Crystal record: CoPt3Ni4Si8 (Pm)

CoPt3Ni4Si8 was derived from IrPt3Ni4Si8 (Pm; itself made from NiSi by substitution) by replacing Ir by Co.

The geometry is from PBEsol (VASP, 450 eV cutoff) under symmetry constraints. Values from the machine-learned potential PET-OMat-S follow a separate relaxation.

Computing times, on virtual CPUs of a shared server
Method | k-points | One run
PBEsol (VASP) | 4×9×4 | 3.8 min on 4 CPUs
r2SCAN (VASP) | 4×9×4 | 7.5 min on 6 CPUs
PET-OMat-S | n/a | under 1 s on 1 CPU
One run is the wall time to compute the 16-atom cell from scratch, at fixed geometry with those k-points, plus any analysis of its bands, orbitals and charges, which differs between methods.

The density of states is a broadened average over interpolated bands, and can be 20% or more from the value at the Fermi level itself. The properties listed below are for a state with no moment on Co or Ni.

Method | Formation energy (eV/atom) | Volume per atom (Å³) | Bulk modulus (GPa) | Density of states within 0.4 eV of E_F (states/eV per atom)
PBEsol | −0.650 | 12.98 | n/a | 0.28
PET-OMat-S | −0.544 | 13.36 | 171 | n/a

It has no band gap in PBEsol.

At 0 K, PET-OMat-S finds no imaginary vibration in a supercell of 64 atoms.

Monoclinic, Pm (No. 6), with a = 7.764 Å, b = 3.446 Å, c = 7.791 Å, β = 95.0°
Si 1b (0.713, 1/2, 0.103), 1a (0.295, 0, 0.869), 1b (0.611, 1/2, 0.713), 1a (0.381, 0, 0.308), 1b (0.209, 1/2, 0.630), 1a (0.800, 0, 0.378), 1b (0.106, 1/2, 0.189), 1a (0.882, 0, 0.798)
Ni 1a (0.601, 0, 0.906), 1b (0.906, 1/2, 0.602), 1a (0.908, 0, 0.093), 1b (0.086, 1/2, 0.899)
Co 1a (0.406, 0, 0.606)
Pt 1b (0.401, 1/2, 0.086), 1b (0.596, 1/2, 0.410), 1a (0.099, 0, 0.410)